Relaxed structures: MgCd3SeTe2S

In MgCd3SeTe2S, every Cd atom was replaced by Zn or Hg. Each began in the structure of MgCd3SeTe2S, and the atoms and the lattice relaxed within its symmetry.

MgCd3SeTe2S (Pm), relaxed in r2SCAN (our DFT code):
{"group": "Pm", "cell": {"a": 7.643, "b": 4.425, "c": 7.643, "beta": 109.28}, "sites": [["Cd", "1a", 0.4856, 0, 0.4814], ["Cd", "1b", 0.001, 0.5, 0.481], ["Cd", "1b", 0.5016, 0.5, 0.0108], ["Mg", "1a", 0.0134, 0, 0.0322], ["S", "1a", 0.1233, 0, 0.3721], ["Se", "1b", 0.6259, 0.5, 0.3767], ["Te", "1a", 0.6325, 0, 0.8718], ["Te", "1b", 0.1167, 0.5, 0.8739]]}

MgCd3SeTe2S (Pm), relaxed in r2SCAN+rVV10 (our DFT code):
{"group": "Pm", "cell": {"a": 7.6, "b": 4.401, "c": 7.604, "beta": 109.24}, "sites": [["Cd", "1a", 0.4853, 0, 0.4811], ["Cd", "1b", 0.001, 0.5, 0.4807], ["Cd", "1b", 0.5015, 0.5, 0.0109], ["Mg", "1a", 0.0137, 0, 0.0327], ["S", "1a", 0.1234, 0, 0.3729], ["Se", "1b", 0.6261, 0.5, 0.3769], ["Te", "1a", 0.6326, 0, 0.8714], ["Te", "1b", 0.1163, 0.5, 0.8734]]}

MgCd3SeTe2S (Pm), relaxed in HISS (our DFT code):
{"group": "Pm", "cell": {"a": 7.608, "b": 4.403, "c": 7.624, "beta": 109.31}, "sites": [["Cd", "1a", 0.4862, 0, 0.4817], ["Cd", "1b", 0.0008, 0.5, 0.4812], ["Cd", "1b", 0.5015, 0.5, 0.0105], ["Mg", "1a", 0.0135, 0, 0.033], ["S", "1a", 0.1238, 0, 0.373], ["Se", "1b", 0.6255, 0.5, 0.3757], ["Te", "1a", 0.6319, 0, 0.8715], ["Te", "1b", 0.1167, 0.5, 0.8734]]}

MgCd3SeTe2S (Pm), relaxed in WC (SIESTA):
{"group": "Pm", "cell": {"a": 7.532, "b": 4.376, "c": 7.58, "beta": 108.94}, "sites": [["Cd", "1a", 0.4833, 0, 0.4792], ["Cd", "1b", 0.0023, 0.5, 0.4801], ["Cd", "1b", 0.504, 0.5, 0.0147], ["Mg", "1a", 0.0125, 0, 0.0321], ["S", "1a", 0.1236, 0, 0.3756], ["Se", "1b", 0.627, 0.5, 0.3784], ["Te", "1a", 0.6292, 0, 0.8688], ["Te", "1b", 0.118, 0.5, 0.8713]]}

MgZn3SeTe2S (Pm), relaxed in r2SCAN (our DFT code):
{"group": "Pm", "cell": {"a": 7.213, "b": 4.162, "c": 7.279, "beta": 109.23}, "sites": [["Mg", "1a", 0.0133, 0, 0.0376], ["S", "1a", 0.1299, 0, 0.39], ["Se", "1b", 0.6234, 0.5, 0.3699], ["Te", "1a", 0.6181, 0, 0.8653], ["Te", "1b", 0.1251, 0.5, 0.8632], ["Zn", "1a", 0.4866, 0, 0.4808], ["Zn", "1b", 0.0003, 0.5, 0.4821], ["Zn", "1b", 0.5032, 0.5, 0.0111]]}

MgZn3SeTe2S (Pm), relaxed in PBEsol (our DFT code):
{"group": "Pm", "cell": {"a": 7.154, "b": 4.13, "c": 7.247, "beta": 109.13}, "sites": [["Mg", "1a", 0.0145, 0, 0.0405], ["S", "1a", 0.1309, 0, 0.3936], ["Se", "1b", 0.623, 0.5, 0.3686], ["Te", "1a", 0.6181, 0, 0.8637], ["Te", "1b", 0.1242, 0.5, 0.8618], ["Zn", "1a", 0.4869, 0, 0.4803], ["Zn", "1b", 0.5029, 0.5, 0.0102], ["Zn", "1b", 0.9995, 0.5, 0.4814]]}

MgZn3SeTe2S (Pm), relaxed in LDA (GPAW):
{"group": "Pm", "cell": {"a": 7.055, "b": 4.072, "c": 7.154, "beta": 109.11}, "sites": [["Mg", "1a", 0.0149, 0, 0.0415], ["S", "1a", 0.1314, 0, 0.3953], ["Se", "1b", 0.6228, 0.5, 0.3677], ["Te", "1a", 0.6181, 0, 0.8631], ["Te", "1b", 0.124, 0.5, 0.8614], ["Zn", "1a", 0.4874, 0, 0.4805], ["Zn", "1b", 0.5025, 0.5, 0.0089], ["Zn", "1b", 0.999, 0.5, 0.4818]]}

MgZn3SeTe2S (Pm), relaxed in r2SCAN+rVV10 (our DFT code):
{"group": "Pm", "cell": {"a": 7.175, "b": 4.141, "c": 7.251, "beta": 109.2}, "sites": [["Mg", "1a", 0.0137, 0, 0.0387], ["S", "1a", 0.1302, 0, 0.3911], ["Se", "1b", 0.6235, 0.5, 0.3696], ["Te", "1a", 0.6183, 0, 0.8646], ["Te", "1b", 0.1246, 0.5, 0.8628], ["Zn", "1a", 0.4868, 0, 0.4804], ["Zn", "1b", 0.5031, 0.5, 0.011], ["Zn", "1b", 0.9999, 0.5, 0.4817]]}

MgZn3SeTe2S (Pm), relaxed in HSE06 (our DFT code):
{"group": "Pm", "cell": {"a": 7.243, "b": 4.179, "c": 7.311, "beta": 109.27}, "sites": [["Mg", "1a", 0.013, 0, 0.0366], ["S", "1a", 0.1294, 0, 0.3884], ["Se", "1b", 0.6237, 0.5, 0.3706], ["Te", "1a", 0.6185, 0, 0.8658], ["Te", "1b", 0.1249, 0.5, 0.8638], ["Zn", "1a", 0.4867, 0, 0.4809], ["Zn", "1b", 0.0005, 0.5, 0.482], ["Zn", "1b", 0.5035, 0.5, 0.0119]]}

MgZn3SeTe2S (Pm), relaxed in HISS (our DFT code):
{"group": "Pm", "cell": {"a": 7.202, "b": 4.154, "c": 7.277, "beta": 109.27}, "sites": [["Mg", "1a", 0.0131, 0, 0.0373], ["S", "1a", 0.1297, 0, 0.3892], ["Se", "1b", 0.6235, 0.5, 0.3701], ["Te", "1a", 0.618, 0, 0.8654], ["Te", "1b", 0.125, 0.5, 0.8633], ["Zn", "1a", 0.4869, 0, 0.481], ["Zn", "1b", 0.0005, 0.5, 0.4822], ["Zn", "1b", 0.5034, 0.5, 0.0116]]}

MgZn3SeTe2S (Pm), relaxed in WC (SIESTA):
{"group": "Pm", "cell": {"a": 7.107, "b": 4.135, "c": 7.245, "beta": 108.74}, "sites": [["Mg", "1a", 0.0157, 0, 0.0438], ["S", "1a", 0.1321, 0, 0.398], ["Se", "1b", 0.6232, 0.5, 0.3679], ["Te", "1a", 0.6178, 0, 0.8617], ["Te", "1b", 0.1222, 0.5, 0.8609], ["Zn", "1a", 0.4864, 0, 0.4778], ["Zn", "1b", 0.5032, 0.5, 0.0104], ["Zn", "1b", 0.9993, 0.5, 0.4794]]}

MgHg3SeTe2S (Pm), relaxed in PBEsol (our DFT code):
{"group": "Pm", "cell": {"a": 7.594, "b": 4.408, "c": 7.628, "beta": 109.16}, "sites": [["Hg", "1a", 0.4925, 0, 0.4854], ["Hg", "1b", 0.4928, 0.5, 0.9975], ["Hg", "1b", 0.9959, 0.5, 0.4796], ["Mg", "1a", 0.0214, 0, 0.0437], ["S", "1a", 0.1283, 0, 0.3817], ["Se", "1b", 0.6217, 0.5, 0.3671], ["Te", "1a", 0.6376, 0, 0.8729], ["Te", "1b", 0.1099, 0.5, 0.872]]}

MgHg3SeTe2S (Pm), relaxed in LDA (GPAW):
{"group": "Pm", "cell": {"a": 7.507, "b": 4.359, "c": 7.542, "beta": 109.15}, "sites": [["Hg", "1a", 0.4938, 0, 0.4865], ["Hg", "1b", 0.4914, 0.5, 0.9958], ["Hg", "1b", 0.9966, 0.5, 0.4801], ["Mg", "1a", 0.0214, 0, 0.044], ["S", "1a", 0.1289, 0, 0.3822], ["Se", "1b", 0.6217, 0.5, 0.3663], ["Te", "1a", 0.6378, 0, 0.8734], ["Te", "1b", 0.1084, 0.5, 0.8717]]}

MgHg3SeTe2S (Pm), relaxed in r2SCAN+rVV10 (our DFT code):
{"group": "Pm", "cell": {"a": 7.625, "b": 4.421, "c": 7.629, "beta": 109.25}, "sites": [["Hg", "1a", 0.5142, 0, 0.5075], ["Hg", "1b", 0.0021, 0.5, 0.5078], ["Hg", "1b", 0.5206, 0.5, 0.0035], ["Mg", "1a", 0.9584, 0, 0.9798], ["S", "1a", 0.6213, 0, 0.8722], ["Se", "1b", 0.6311, 0.5, 0.3773], ["Te", "1a", 0.1255, 0, 0.362], ["Te", "1b", 0.1268, 0.5, 0.8899]]}

MgHg3SeTe2S (Pm), relaxed in HISS (our DFT code):
{"group": "Pm", "cell": {"a": 7.579, "b": 4.443, "c": 7.598, "beta": 108.93}, "sites": [["Hg", "1a", 0.4868, 0, 0.4857], ["Hg", "1b", 0.5024, 0.5, 0.0009], ["Hg", "1b", 0.9956, 0.5, 0.4872], ["Mg", "1a", 0.0186, 0, 0.0352], ["S", "1a", 0.1224, 0, 0.3741], ["Se", "1b", 0.6208, 0.5, 0.3706], ["Te", "1a", 0.636, 0, 0.8714], ["Te", "1b", 0.1174, 0.5, 0.8749]]}

MgHg3SeTe2S (Pm), relaxed in WC (SIESTA):
{"group": "Pm", "cell": {"a": 7.402, "b": 4.363, "c": 7.592, "beta": 109.18}, "sites": [["Hg", "1a", 0.5368, 0, 0.5252], ["Hg", "1b", 0.4503, 0.5, 0.9969], ["Hg", "1b", 0.9953, 0.5, 0.433], ["Mg", "1a", 0.0413, 0, 0.0484], ["S", "1a", 0.1547, 0, 0.3864], ["Se", "1b", 0.6211, 0.5, 0.3674], ["Te", "1a", 0.6365, 0, 0.9075], ["Te", "1b", 0.064, 0.5, 0.8353]]}

MgHg3SeTe2S (Pm), held on the lattice of MgCd3SeTe2S, relaxed in r2SCAN (our DFT code):
{"group": "Pm", "cell": {"a": 7.642, "b": 4.425, "c": 7.643, "beta": 109.28}, "sites": [["Hg", "1a", 0.4935, 0, 0.4871], ["Hg", "1b", 0.4913, 0.5, 0.9984], ["Hg", "1b", 0.9969, 0.5, 0.4788], ["Mg", "1a", 0.0199, 0, 0.0409], ["S", "1a", 0.1281, 0, 0.3774], ["Se", "1b", 0.6231, 0.5, 0.3692], ["Te", "1a", 0.6377, 0, 0.8754], ["Te", "1b", 0.1095, 0.5, 0.8728]]}

MgHg3SeTe2S (Pm), held on the lattice of MgCd3SeTe2S, relaxed in PBEsol (our DFT code):
{"group": "Pm", "cell": {"a": 7.564, "b": 4.385, "c": 7.593, "beta": 109.18}, "sites": [["Hg", "1a", 0.4964, 0, 0.4879], ["Hg", "1b", 0.4882, 0.5, 0.9951], ["Hg", "1b", 0.9955, 0.5, 0.4765], ["Mg", "1a", 0.0227, 0, 0.0457], ["S", "1a", 0.1312, 0, 0.3837], ["Se", "1b", 0.6218, 0.5, 0.3658], ["Te", "1a", 0.6385, 0, 0.8753], ["Te", "1b", 0.1057, 0.5, 0.8699]]}

MgHg3SeTe2S (Pm), held on the lattice of MgCd3SeTe2S, relaxed in LDA (GPAW):
{"group": "Pm", "cell": {"a": 7.454, "b": 4.324, "c": 7.491, "beta": 109.14}, "sites": [["Hg", "1a", 0.4993, 0, 0.4899], ["Hg", "1b", 0.4848, 0.5, 0.9911], ["Hg", "1b", 0.9952, 0.5, 0.476], ["Mg", "1a", 0.0244, 0, 0.048], ["S", "1a", 0.1331, 0, 0.386], ["Se", "1b", 0.621, 0.5, 0.3634], ["Te", "1a", 0.6402, 0, 0.8767], ["Te", "1b", 0.1021, 0.5, 0.8689]]}

MgHg3SeTe2S (Pm), held on the lattice of MgCd3SeTe2S, relaxed in r2SCAN+rVV10 (our DFT code):
{"group": "Pm", "cell": {"a": 7.6, "b": 4.402, "c": 7.604, "beta": 109.24}, "sites": [["Hg", "1a", 0.4968, 0, 0.4889], ["Hg", "1b", 0.4877, 0.5, 0.9959], ["Hg", "1b", 0.9962, 0.5, 0.4762], ["Mg", "1a", 0.0215, 0, 0.0433], ["S", "1a", 0.1305, 0, 0.3802], ["Se", "1b", 0.6227, 0.5, 0.3677], ["Te", "1a", 0.6386, 0, 0.877], ["Te", "1b", 0.106, 0.5, 0.8708]]}

MgHg3SeTe2S (Pm), held on the lattice of MgCd3SeTe2S, relaxed in HISS (our DFT code):
{"group": "Pm", "cell": {"a": 7.608, "b": 4.403, "c": 7.624, "beta": 109.31}, "sites": [["Hg", "1a", 0.4887, 0, 0.4868], ["Hg", "1b", 0.4997, 0.5, 0.0015], ["Hg", "1b", 0.9969, 0.5, 0.4862], ["Mg", "1a", 0.0173, 0, 0.0355], ["S", "1a", 0.1237, 0, 0.374], ["Se", "1b", 0.6221, 0.5, 0.3704], ["Te", "1a", 0.6354, 0, 0.8719], ["Te", "1b", 0.1161, 0.5, 0.8737]]}

MgHg3SeTe2S (Pm), held on the lattice of MgCd3SeTe2S, relaxed in HSE06 (VASP):
{"group": "Pm", "cell": {"a": 7.646, "b": 4.427, "c": 7.654, "beta": 109.3}, "sites": [["Hg", "1a", 0.4882, 0, 0.4866], ["Hg", "1b", 0.5006, 0.5, 0.0006], ["Hg", "1b", 0.9962, 0.5, 0.4869], ["Mg", "1a", 0.0178, 0, 0.0354], ["S", "1a", 0.1225, 0, 0.3728], ["Se", "1b", 0.6211, 0.5, 0.3702], ["Te", "1a", 0.6371, 0, 0.8721], ["Te", "1b", 0.1164, 0.5, 0.8753]]}

MgHg3SeTe2S (Pm), held on the lattice of MgCd3SeTe2S, relaxed in WC (SIESTA):
{"group": "Pm", "cell": {"a": 7.532, "b": 4.376, "c": 7.579, "beta": 108.91}, "sites": [["Hg", "1a", 0.5264, 0, 0.5136], ["Hg", "1b", 0.4588, 0.5, 0.9953], ["Hg", "1b", 0.995, 0.5, 0.4431], ["Mg", "1a", 0.0314, 0, 0.0492], ["S", "1a", 0.1505, 0, 0.3884], ["Se", "1b", 0.6242, 0.5, 0.3661], ["Te", "1a", 0.6358, 0, 0.8983], ["Te", "1b", 0.0778, 0.5, 0.846]]}
